Tetragonal NbV4Si3 from first principles

NbV4Si3 was built from TiV4Si3 (I4/mcm) by replacing Ti by Nb.

VASP relaxed the cell in r2SCAN, with PBE PAW potentials (Si, V_sv, Nb_sv), a 500 eV cutoff, Gaussian smearing of 0.1 eV. That geometry also served for rVV10 (VASP). A copy was also relaxed with PBEsol (GPAW) and the machine-learned potential PET-OMAD-S.

Computing times, on virtual CPUs of a shared Intel Xeon server
Method | k-points | One run
r2SCAN (VASP) | 7×7×7 | not given
PBEsol (GPAW) | 7×7×7 | 4.2 min on 8 CPUs
rVV10 (VASP) | 7×7×7 | not given
PET-OMAD-S | n/a | under 1 s on 1 CPU
One run is the wall time to compute the 16-atom cell from scratch, at fixed geometry with those k-points, plus any analysis of its bands, orbitals and charges, which differs between methods.

The density of states is a broadened average over interpolated bands, and can be 20% or more from the value at the Fermi level itself.

Property | r2SCAN | PBEsol | PET-OMAD-S | rVV10
Formation energy (eV/atom) | −0.538 | −0.567 | −0.566 | n/a
Volume per atom (Å³) | 13.59 | 13.45 | 13.40 | n/a
Bulk modulus (GPa) | n/a | n/a | 185 | n/a
Density of states within 0.4 eV of E_F (states/eV per atom) | 0.69 | 0.75 | n/a | 0.76

It has no band gap in r2SCAN, and the states at the Fermi level are mainly V d.

At 0 K, PET-OMAD-S finds no imaginary vibration at the zone centre.

The crystal is tetragonal, I4/mcm (No. 140), with a = 9.497 Å, c = 4.820 Å. Its sites are Si 8h (0.174, 0.326, 0), 4a (0, 0, 1/4); Nb 4b (0, 1/2, 1/4); V 16k (0.221, 0.070, 0).